Relaxed structures: LiH2N

The crystal structure of LiH2N was changed from I-4 to P-421m, P42/ncm, Fddd or P21/c. The composition was held, and the atoms and the lattice relaxed within each structure's symmetry.

LiH2N (I-4), relaxed in PBE+D3 (SIESTA):
{"group": "I-4", "cell": {"a": 4.894, "c": 10.238}, "sites": [["H", "8g", 0.0689, 0.8291, 0.6273], ["H", "8g", 0.1049, 0.2328, 0.8054], ["Li", "2a", 0, 0, 0], ["Li", "2c", 0, 0.5, 0.25], ["Li", "4f", 0, 0.5, 0.0072], ["N", "8g", 0.2364, 0.7552, 0.1175]]}

LiH2N (P-421m), relaxed in PBE+D3 (SIESTA):
{"group": "P-42_1m", "cell": {"a": 3.664, "c": 4.15}, "sites": [["H", "4e", 0.1531, 0.6531, 0.5891], ["Li", "2a", 0, 0, 0], ["N", "2c", 0, 0.5, 0.755]]}

LiH2N (P42/ncm), relaxed in PBE+D3 (SIESTA):
{"group": "P4_2/ncm", "origin": 2, "cell": {"a": 3.65, "c": 8.331}, "sites": [["H", "8i", 0.0964, 0.0964, 0.7928], ["Li", "4a", 0.25, 0.75, 0], ["N", "4e", 0.25, 0.25, 0.3755]]}

LiH2N (Fddd), relaxed in PBE+D3 (SIESTA):
{"group": "Fddd", "origin": 2, "cell": {"a": 6.718, "b": 6.92, "c": 10.438}, "sites": [["H", "32h", 0.0263, 0.2915, 0.169], ["Li", "16g", 0.125, 0.125, 0.5055], ["N", "16f", 0.125, 0.3627, 0.625]]}

LiH2N (Pccn), relaxed in PBE+D3 (SIESTA):
{"group": "Pccn", "cell": {"a": 3.374, "b": 3.806, "c": 8.935}, "sites": [["H", "8e", 0.0413, 0.1541, 0.6951], ["Li", "4d", 0.25, 0.75, 0.0231], ["N", "4c", 0.25, 0.25, 0.1186]]}
